Relaxed structures: InI

In InI, every In atom was replaced by K, Au or Tl. Each began in the structure of InI, and the atoms and the lattice relaxed within its symmetry.

AuI (Cmcm), unstable to distortion according to a learned potential, relaxed in r2SCAN (VASP) (doubtful):
{"group": "Cmcm", "cell": {"a": 4.098, "b": 14.228, "c": 3.968}, "sites": [["Au", "4c", 0, 0.4274, 0.75], ["I", "4c", 0, 0.1304, 0.75]]}

AuI (Cmcm), held on the lattice of InI, relaxed in r2SCAN (VASP) (doubtful):
{"group": "Cmcm", "cell": {"a": 4.881, "b": 12.888, "c": 4.818}, "sites": [["Au", "4c", 0, 0.3333, 0.75], ["I", "4c", 0, 0.1308, 0.75]]}
